Relaxed structures: TaB

One point defect at a time was put into TaB: B vacancy; Ta vacancy; O interstitial. The perfect cell has 32 atoms. Its lattice was held, and the atoms relaxed.

A neutral B vacancy in TaB (Fm-3m), 32-atom cell, relaxed in PBEsol:
{"group": "Im-3m", "cell": {"a": 9.121}, "sites": [["B", "6b", 0, 0, 0.5], ["B", "24h", 0, 0.2492, 0.2492], ["Ta", "8c", 0.25, 0.25, 0.25], ["Ta", "12d", 0, 0.25, 0.5], ["Ta", "12e", 0, 0, 0.2556]]}

A neutral Ta vacancy in TaB (Fm-3m), 32-atom cell, relaxed in PBEsol:
{"group": "Im-3m", "cell": {"a": 9.121}, "sites": [["B", "8c", 0.25, 0.25, 0.25], ["B", "12d", 0, 0.25, 0.5], ["B", "12e", 0, 0, 0.2462], ["Ta", "6b", 0, 0, 0.5], ["Ta", "24h", 0, 0.2497, 0.2497]]}

A neutral O interstitial in TaB (Fm-3m), 32-atom cell, relaxed in PBEsol:
{"group": "R3m", "cell": {"a": 12.899, "c": 7.899}, "sites": [["B", "3a", 0, 0, 0.7317], ["B", "9b", 0.0836, 0.1673, 0.421], ["B", "9b", 0.1679, 0.3357, 0.0879], ["B", "9b", 0.1691, 0.0846, 0.0911], ["B", "18c", 0.0004, 0.2513, 0.7526], ["O", "3a", 0, 0, 0.9037], ["Ta", "3a", 0, 0, 0.2629], ["Ta", "9b", 0.0899, 0.1799, 0.9194], ["Ta", "9b", 0.1677, 0.3354, 0.587], ["Ta", "9b", 0.1704, 0.0852, 0.5824], ["Ta", "18c", 0.0013, 0.2505, 0.2533]]}
